Relaxed structures: Mn2Ir5Rh5

Shear strain was applied to Mn2Ir5Rh5 between [010] and [100]. The strain is the decrease of the right angle between them, in hundredths of a radian. Indices refer to the conventional cell of the ordered crystal (Pmmm). Only the atoms relaxed in the strained cells.

Mn2Ir5Rh5 (Pmmm), spin-polarized, relaxed in PBEsol (GPAW):
{"group": "Pmmm", "cell": {"a": 3.779, "b": 3.787, "c": 11.297}, "sites": [["Ir", "1d", 0.5, 0, 0.5], ["Ir", "2q", 0, 0, 0.3355], ["Ir", "2s", 0.5, 0, 0.1651], ["Mn", "1a", 0, 0, 0], ["Mn", "1g", 0, 0.5, 0.5], ["Rh", "1f", 0.5, 0.5, 0], ["Rh", "2r", 0, 0.5, 0.1641], ["Rh", "2t", 0.5, 0.5, 0.3356]]}

Mn2Ir5Rh5 (Pmmm), +1.5% shear strain between [010] and [100], spin-polarized, relaxed in PBEsol (GPAW):
{"group": "P2/m", "cell": {"a": 3.779, "b": 11.297, "c": 3.787, "beta": 90.86}, "sites": [["Ir", "1e", 0.5, 0.5, 0], ["Ir", "2i", 0, 0.3355, 0], ["Ir", "2j", 0.5, 0.1651, 0], ["Mn", "1a", 0, 0, 0], ["Mn", "1f", 0, 0.5, 0.5], ["Rh", "1g", 0.5, 0, 0.5], ["Rh", "2k", 0, 0.1641, 0.5], ["Rh", "2l", 0.5, 0.3356, 0.5]]}

Mn2Ir5Rh5 (Pmmm), +3% shear strain between [010] and [100], spin-polarized, relaxed in PBEsol (GPAW):
{"group": "P2/m", "cell": {"a": 3.779, "b": 11.297, "c": 3.788, "beta": 91.72}, "sites": [["Ir", "1e", 0.5, 0.5, 0], ["Ir", "2i", 0, 0.3354, 0], ["Ir", "2j", 0.5, 0.1651, 0], ["Mn", "1a", 0, 0, 0], ["Mn", "1f", 0, 0.5, 0.5], ["Rh", "1g", 0.5, 0, 0.5], ["Rh", "2k", 0, 0.1641, 0.5], ["Rh", "2l", 0.5, 0.3356, 0.5]]}

Mn2Ir5Rh5 (Pmmm), +4.5% shear strain between [010] and [100], spin-polarized, relaxed in PBEsol (GPAW):
{"group": "P2/m", "cell": {"a": 3.78, "b": 11.297, "c": 3.788, "beta": 92.58}, "sites": [["Ir", "1e", 0.5, 0.5, 0], ["Ir", "2i", 0, 0.3354, 0], ["Ir", "2j", 0.5, 0.1651, 0], ["Mn", "1a", 0, 0, 0], ["Mn", "1f", 0, 0.5, 0.5], ["Rh", "1g", 0.5, 0, 0.5], ["Rh", "2k", 0, 0.1642, 0.5], ["Rh", "2l", 0.5, 0.3356, 0.5]]}
